Relaxed structures: Sc3InB

In Sc3InB at 6 GPa, every In atom was replaced by Al, Ga, Cd or Sn. Each began in the structure of Sc3InB, and the atoms and the lattice relaxed at 6 GPa within its symmetry.

Sc3InB (Pm-3m), at 6 GPa, relaxed in MS2 (VASP):
{"group": "Pm-3m", "cell": {"a": 4.584}, "sites": [["B", "1b", 0.5, 0.5, 0.5], ["In", "1a", 0, 0, 0], ["Sc", "3c", 0, 0.5, 0.5]]}

Sc3AlB (Pm-3m), at 6 GPa, relaxed in r2SCAN (VASP):
{"group": "Pm-3m", "cell": {"a": 4.552}, "sites": [["Al", "1a", 0, 0, 0], ["B", "1b", 0.5, 0.5, 0.5], ["Sc", "3c", 0, 0.5, 0.5]]}

Sc3AlB (Pm-3m), at 6 GPa, relaxed in PBEsol (VASP):
{"group": "Pm-3m", "cell": {"a": 4.506}, "sites": [["Al", "1a", 0, 0, 0], ["B", "1b", 0.5, 0.5, 0.5], ["Sc", "3c", 0, 0.5, 0.5]]}

Sc3GaB (Pm-3m), at 6 GPa, relaxed in r2SCAN (VASP):
{"group": "Pm-3m", "cell": {"a": 4.521}, "sites": [["B", "1b", 0.5, 0.5, 0.5], ["Ga", "1a", 0, 0, 0], ["Sc", "3c", 0, 0.5, 0.5]]}

Sc3GaB (Pm-3m), at 6 GPa, relaxed in PBEsol (VASP):
{"group": "Pm-3m", "cell": {"a": 4.474}, "sites": [["B", "1b", 0.5, 0.5, 0.5], ["Ga", "1a", 0, 0, 0], ["Sc", "3c", 0, 0.5, 0.5]]}

Sc3CdB (Pm-3m), at 6 GPa, relaxed in r2SCAN (VASP):
{"group": "Pm-3m", "cell": {"a": 4.6}, "sites": [["B", "1b", 0.5, 0.5, 0.5], ["Cd", "1a", 0, 0, 0], ["Sc", "3c", 0, 0.5, 0.5]]}

Sc3CdB (Pm-3m), at 6 GPa, relaxed in PBEsol (VASP):
{"group": "Pm-3m", "cell": {"a": 4.549}, "sites": [["B", "1b", 0.5, 0.5, 0.5], ["Cd", "1a", 0, 0, 0], ["Sc", "3c", 0, 0.5, 0.5]]}

Sc3SnB (Pm-3m), at 6 GPa, relaxed in r2SCAN (VASP):
{"group": "Pm-3m", "cell": {"a": 4.56}, "sites": [["B", "1b", 0.5, 0.5, 0.5], ["Sc", "3c", 0, 0.5, 0.5], ["Sn", "1a", 0, 0, 0]]}

Sc3SnB (Pm-3m), at 6 GPa, relaxed in PBEsol (VASP):
{"group": "Pm-3m", "cell": {"a": 4.513}, "sites": [["B", "1b", 0.5, 0.5, 0.5], ["Sc", "3c", 0, 0.5, 0.5], ["Sn", "1a", 0, 0, 0]]}

Sc3SnB (Pm-3m), at 6 GPa, relaxed in MS2 (VASP):
{"group": "Pm-3m", "cell": {"a": 4.557}, "sites": [["B", "1b", 0.5, 0.5, 0.5], ["Sc", "3c", 0, 0.5, 0.5], ["Sn", "1a", 0, 0, 0]]}
